Relaxed structures: MoSe2

Hydrostatic pressure was applied to MoSe2. The atoms and the lattice relaxed at each pressure.

MoSe2 (C2/m), relaxed in optPBE-vdW (VASP):
{"group": "C2/m", "cell": {"a": 14.235, "b": 3.328, "c": 5.997, "beta": 110.73}, "sites": [["Mo", "4i", 0.2432, 0, 0.3042], ["Se", "4i", 0.1085, 0.5, 0.2998], ["Se", "4i", 0.1446, 0, 0.8341]]}

MoSe2 (C2/m), relaxed in LDA (CP2K):
{"group": "C2/m", "cell": {"a": 13.359, "b": 3.266, "c": 5.902, "beta": 113.18}, "sites": [["Mo", "4i", 0.2424, 0, 0.3024], ["Se", "4i", 0.0992, 0.5, 0.2881], ["Se", "4i", 0.1396, 0, 0.8248]]}

MoSe2 (C2/m), at 0.5 GPa, relaxed in r2SCAN+rVV10 (our DFT code):
{"group": "C2/m", "cell": {"a": 13.773, "b": 3.293, "c": 5.928, "beta": 111.94}, "sites": [["Mo", "4i", 0.243, 0, 0.3036], ["Se", "4i", 0.1048, 0.5, 0.2932], ["Se", "4i", 0.1418, 0, 0.8285]]}

MoSe2 (C2/m), at 0.5 GPa, relaxed in rVV10 (our DFT code):
{"group": "C2/m", "cell": {"a": 13.763, "b": 3.345, "c": 6.036, "beta": 112.68}, "sites": [["Mo", "4i", 0.2427, 0, 0.3035], ["Se", "4i", 0.1016, 0.5, 0.2901], ["Se", "4i", 0.1399, 0, 0.8253]]}

MoSe2 (C2/m), at 0.5 GPa, relaxed in optPBE-vdW (VASP):
{"group": "C2/m", "cell": {"a": 14.077, "b": 3.324, "c": 5.991, "beta": 111.38}, "sites": [["Mo", "4i", 0.243, 0, 0.3038], ["Se", "4i", 0.1064, 0.5, 0.2963], ["Se", "4i", 0.143, 0, 0.831]]}

MoSe2 (C2/m), at 0.5 GPa, relaxed in LDA (CP2K):
{"group": "C2/m", "cell": {"a": 13.234, "b": 3.265, "c": 5.903, "beta": 113.62}, "sites": [["Mo", "4i", 0.2422, 0, 0.3022], ["Se", "4i", 0.0974, 0.5, 0.2861], ["Se", "4i", 0.1386, 0, 0.823]]}

MoSe2 (C2/m), at 1 GPa, relaxed in r2SCAN+rVV10 (our DFT code):
{"group": "C2/m", "cell": {"a": 13.645, "b": 3.291, "c": 5.925, "beta": 112.39}, "sites": [["Mo", "4i", 0.2429, 0, 0.3033], ["Se", "4i", 0.1032, 0.5, 0.2909], ["Se", "4i", 0.1407, 0, 0.8263]]}

MoSe2 (C2/m), at 1 GPa, relaxed in rVV10 (our DFT code):
{"group": "C2/m", "cell": {"a": 13.666, "b": 3.342, "c": 6.031, "beta": 113.01}, "sites": [["Mo", "4i", 0.2426, 0, 0.3033], ["Se", "4i", 0.1003, 0.5, 0.2885], ["Se", "4i", 0.139, 0, 0.8238]]}

MoSe2 (C2/m), at 1 GPa, relaxed in optPBE-vdW (VASP):
{"group": "C2/m", "cell": {"a": 13.932, "b": 3.32, "c": 5.986, "beta": 111.93}, "sites": [["Mo", "4i", 0.2428, 0, 0.3034], ["Se", "4i", 0.1045, 0.5, 0.2935], ["Se", "4i", 0.1417, 0, 0.8283]]}

MoSe2 (C2/m), at 1 GPa, relaxed in LDA (CP2K):
{"group": "C2/m", "cell": {"a": 13.134, "b": 3.264, "c": 5.901, "beta": 113.95}, "sites": [["Mo", "4i", 0.2421, 0, 0.3019], ["Se", "4i", 0.096, 0.5, 0.2847], ["Se", "4i", 0.1377, 0, 0.8217]]}

MoSe2 (C2/m), at 1.5 GPa, relaxed in r2SCAN+rVV10 (our DFT code):
{"group": "C2/m", "cell": {"a": 13.539, "b": 3.288, "c": 5.922, "beta": 112.75}, "sites": [["Mo", "4i", 0.2428, 0, 0.303], ["Se", "4i", 0.1017, 0.5, 0.2892], ["Se", "4i", 0.1398, 0, 0.8247]]}

MoSe2 (C2/m), at 1.5 GPa, relaxed in rVV10 (our DFT code):
{"group": "C2/m", "cell": {"a": 13.583, "b": 3.339, "c": 6.026, "beta": 113.26}, "sites": [["Mo", "4i", 0.2425, 0, 0.3031], ["Se", "4i", 0.0992, 0.5, 0.2872], ["Se", "4i", 0.1384, 0, 0.8226]]}

MoSe2 (C2/m), at 1.5 GPa, relaxed in optPBE-vdW (VASP):
{"group": "C2/m", "cell": {"a": 13.815, "b": 3.316, "c": 5.981, "beta": 112.3}, "sites": [["Mo", "4i", 0.2427, 0, 0.3031], ["Se", "4i", 0.1029, 0.5, 0.2916], ["Se", "4i", 0.1406, 0, 0.8266]]}

MoSe2 (C2/m), at 1.5 GPa, relaxed in LDA (CP2K):
{"group": "C2/m", "cell": {"a": 13.048, "b": 3.261, "c": 5.899, "beta": 114.18}, "sites": [["Mo", "4i", 0.2419, 0, 0.3016], ["Se", "4i", 0.0948, 0.5, 0.2837], ["Se", "4i", 0.137, 0, 0.8208]]}

MoSe2 (C2/m), at 2 GPa, relaxed in r2SCAN+rVV10 (our DFT code):
{"group": "C2/m", "cell": {"a": 13.442, "b": 3.286, "c": 5.921, "beta": 113.1}, "sites": [["Mo", "4i", 0.2427, 0, 0.3029], ["Se", "4i", 0.1004, 0.5, 0.2877], ["Se", "4i", 0.139, 0, 0.8233]]}

MoSe2 (C2/m), at 2 GPa, relaxed in rVV10 (our DFT code):
{"group": "C2/m", "cell": {"a": 13.513, "b": 3.335, "c": 6.021, "beta": 113.49}, "sites": [["Mo", "4i", 0.2424, 0, 0.3029], ["Se", "4i", 0.0982, 0.5, 0.2862], ["Se", "4i", 0.1377, 0, 0.8215]]}

MoSe2 (C2/m), at 2 GPa, relaxed in optPBE-vdW (VASP):
{"group": "C2/m", "cell": {"a": 13.687, "b": 3.315, "c": 5.98, "beta": 112.69}, "sites": [["Mo", "4i", 0.2426, 0, 0.3029], ["Se", "4i", 0.1013, 0.5, 0.2898], ["Se", "4i", 0.1396, 0, 0.8248]]}

MoSe2 (C2/m), at 2 GPa, relaxed in LDA (CP2K):
{"group": "C2/m", "cell": {"a": 12.979, "b": 3.258, "c": 5.896, "beta": 114.47}, "sites": [["Mo", "4i", 0.2418, 0, 0.3013], ["Se", "4i", 0.0937, 0.5, 0.2826], ["Se", "4i", 0.1363, 0, 0.8197]]}
